Relaxed structures: Ga4NPAs2

In Ga4NPAs2, every Ga atom was replaced by Al or In. Each began in the structure of Ga4NPAs2, and the atoms and the lattice relaxed within its symmetry.

Al4NPAs2 (R3m), unstable to distortion according to a learned potential, relaxed in r2SCAN:
{"group": "R3m", "cell": {"a": 3.763, "c": 37.087}, "sites": [["Al", "3a", 0, 0, 0.0093], ["Al", "3a", 0, 0, 0.2555], ["Al", "3a", 0, 0, 0.4975], ["Al", "3a", 0, 0, 0.7401], ["As", "3a", 0, 0, 0.5631], ["As", "3a", 0, 0, 0.8054], ["N", "3a", 0, 0, 0.0601], ["P", "3a", 0, 0, 0.319]]}

In4NPAs2 (R3m), relaxed in r2SCAN:
{"group": "R3m", "cell": {"a": 4.09, "c": 40.388}, "sites": [["As", "3a", 0, 0, 0.1939], ["As", "3a", 0, 0, 0.437], ["In", "3a", 0, 0, 0.2593], ["In", "3a", 0, 0, 0.5019], ["In", "3a", 0, 0, 0.7447], ["In", "3a", 0, 0, 0.9925], ["N", "3a", 0, 0, 0.9388], ["P", "3a", 0, 0, 0.6819]]}

Al4NPAs2 (R3m), held on the lattice of Ga4NPAs2, relaxed in r2SCAN:
{"group": "R3m", "cell": {"a": 3.786, "c": 37.087}, "sites": [["Al", "3a", 0, 0, 0.0092], ["Al", "3a", 0, 0, 0.2554], ["Al", "3a", 0, 0, 0.4974], ["Al", "3a", 0, 0, 0.7401], ["As", "3a", 0, 0, 0.5632], ["As", "3a", 0, 0, 0.8055], ["N", "3a", 0, 0, 0.06], ["P", "3a", 0, 0, 0.3191]]}

Al4NPAs2 (R3m), held on the lattice of Ga4NPAs2, relaxed in PBEsol:
{"group": "R3m", "cell": {"a": 3.775, "c": 37.13}, "sites": [["Al", "3a", 0, 0, 0.0094], ["Al", "3a", 0, 0, 0.2556], ["Al", "3a", 0, 0, 0.4974], ["Al", "3a", 0, 0, 0.7397], ["As", "3a", 0, 0, 0.5631], ["As", "3a", 0, 0, 0.8052], ["N", "3a", 0, 0, 0.0603], ["P", "3a", 0, 0, 0.3192]]}
